Relaxed structures: Ga2BiSbO8

In Ga2BiSbO8, every Sb atom was replaced by P or As. Each began in the structure of Ga2BiSbO8, and the atoms and the lattice relaxed within its symmetry.

Ga2BiSbO8 (Cmmm), relaxed in BEEF-vdW (VASP):
{"group": "Cmmm", "cell": {"a": 6.571, "b": 6.766, "c": 6.389}, "sites": [["Bi", "2a", 0, 0, 0], ["Ga", "4l", 0, 0.5, 0.2574], ["O", "4g", 0.1815, 0.5, 0], ["O", "4h", 0.1945, 0.5, 0.5], ["O", "8n", 0, 0.199, 0.2633], ["Sb", "2d", 0, 0, 0.5]]}

Ga2BiSbO8 (Cmmm), relaxed in LDA (CP2K):
{"group": "Cmmm", "cell": {"a": 6.453, "b": 6.608, "c": 6.327}, "sites": [["Bi", "2a", 0, 0, 0], ["Ga", "4l", 0, 0.5, 0.2562], ["O", "4g", 0.1799, 0.5, 0], ["O", "4h", 0.1915, 0.5, 0.5], ["O", "8n", 0, 0.2012, 0.2613], ["Sb", "2d", 0, 0, 0.5]]}

Ga2BiPO8 (Cmmm), relaxed in PBEsol (our DFT code):
{"group": "Cmmm", "cell": {"a": 6.27, "b": 6.442, "c": 6.015}, "sites": [["Bi", "2a", 0, 0, 0], ["Ga", "4l", 0, 0.5, 0.2707], ["O", "4g", 0.1778, 0.5, 0], ["O", "4h", 0.22, 0.5, 0.5], ["O", "8n", 0, 0.1865, 0.2925], ["P", "2d", 0, 0, 0.5]]}

Ga2BiPO8 (Cmmm), relaxed in r2SCAN+D4 (our DFT code):
{"group": "Cmmm", "cell": {"a": 6.238, "b": 6.397, "c": 5.986}, "sites": [["Bi", "2a", 0, 0, 0], ["Ga", "4l", 0, 0.5, 0.2706], ["O", "4g", 0.1791, 0.5, 0], ["O", "4h", 0.2209, 0.5, 0.5], ["O", "8n", 0, 0.187, 0.2914], ["P", "2d", 0, 0, 0.5]]}

Ga2BiPO8 (Cmmm), relaxed in LDA (CP2K):
{"group": "Cmmm", "cell": {"a": 6.236, "b": 6.385, "c": 6.011}, "sites": [["Bi", "2a", 0, 0, 0], ["Ga", "4l", 0, 0.5, 0.2711], ["O", "4g", 0.1763, 0.5, 0], ["O", "4h", 0.2204, 0.5, 0.5], ["O", "8n", 0, 0.1872, 0.2933], ["P", "2d", 0, 0, 0.5]]}

Ga2BiAsO8 (Cmmm), relaxed in PBEsol (our DFT code):
{"group": "Cmmm", "cell": {"a": 6.359, "b": 6.569, "c": 6.137}, "sites": [["As", "2d", 0, 0, 0.5], ["Bi", "2a", 0, 0, 0], ["Ga", "4l", 0, 0.5, 0.2639], ["O", "4g", 0.1794, 0.5, 0], ["O", "4h", 0.2073, 0.5, 0.5], ["O", "8n", 0, 0.1931, 0.2777]]}

Ga2BiAsO8 (Cmmm), relaxed in BEEF-vdW (VASP):
{"group": "Cmmm", "cell": {"a": 6.456, "b": 6.697, "c": 6.216}, "sites": [["As", "2d", 0, 0, 0.5], ["Bi", "2a", 0, 0, 0], ["Ga", "4l", 0, 0.5, 0.2635], ["O", "4g", 0.1794, 0.5, 0], ["O", "4h", 0.2064, 0.5, 0.5], ["O", "8n", 0, 0.192, 0.2777]]}

Ga2BiAsO8 (Cmmm), relaxed in r2SCAN+D4 (our DFT code):
{"group": "Cmmm", "cell": {"a": 6.323, "b": 6.517, "c": 6.104}, "sites": [["As", "2d", 0, 0, 0.5], ["Bi", "2a", 0, 0, 0], ["Ga", "4l", 0, 0.5, 0.2642], ["O", "4g", 0.1806, 0.5, 0], ["O", "4h", 0.2087, 0.5, 0.5], ["O", "8n", 0, 0.1933, 0.2777]]}

Ga2BiAsO8 (Cmmm), relaxed in LDA (CP2K):
{"group": "Cmmm", "cell": {"a": 6.331, "b": 6.523, "c": 6.133}, "sites": [["As", "2d", 0, 0, 0.5], ["Bi", "2a", 0, 0, 0], ["Ga", "4l", 0, 0.5, 0.2637], ["O", "4g", 0.1779, 0.5, 0], ["O", "4h", 0.2063, 0.5, 0.5], ["O", "8n", 0, 0.1943, 0.2776]]}

Ga2BiAsO8 (Cmmm), held on the lattice of Ga2BiSbO8, relaxed in r2SCAN (our DFT code):
{"group": "Cmmm", "cell": {"a": 6.463, "b": 6.634, "c": 6.288}, "sites": [["As", "2d", 0, 0, 0.5], ["Bi", "2a", 0, 0, 0], ["Ga", "4l", 0, 0.5, 0.2654], ["O", "4g", 0.1801, 0.5, 0], ["O", "4h", 0.2074, 0.5, 0.5], ["O", "8n", 0, 0.191, 0.2786]]}

Ga2BiAsO8 (Cmmm), held on the lattice of Ga2BiSbO8, relaxed in PBEsol (our DFT code):
{"group": "Cmmm", "cell": {"a": 6.477, "b": 6.657, "c": 6.312}, "sites": [["As", "2d", 0, 0, 0.5], ["Bi", "2a", 0, 0, 0], ["Ga", "4l", 0, 0.5, 0.2649], ["O", "4g", 0.1788, 0.5, 0], ["O", "4h", 0.2062, 0.5, 0.5], ["O", "8n", 0, 0.1911, 0.2784]]}

Ga2BiAsO8 (Cmmm), held on the lattice of Ga2BiSbO8, relaxed in r2SCAN+D4 (our DFT code):
{"group": "Cmmm", "cell": {"a": 6.445, "b": 6.608, "c": 6.279}, "sites": [["As", "2d", 0, 0, 0.5], ["Bi", "2a", 0, 0, 0], ["Ga", "4l", 0, 0.5, 0.2654], ["O", "4g", 0.1801, 0.5, 0], ["O", "4h", 0.2077, 0.5, 0.5], ["O", "8n", 0, 0.1914, 0.2784]]}

Ga2BiAsO8 (Cmmm), held on the lattice of Ga2BiSbO8, relaxed in LDA (CP2K):
{"group": "Cmmm", "cell": {"a": 6.453, "b": 6.608, "c": 6.328}, "sites": [["As", "2d", 0, 0, 0.5], ["Bi", "2a", 0, 0, 0], ["Ga", "4l", 0, 0.5, 0.2648], ["O", "4g", 0.1767, 0.5, 0], ["O", "4h", 0.2051, 0.5, 0.5], ["O", "8n", 0, 0.1927, 0.2784]]}
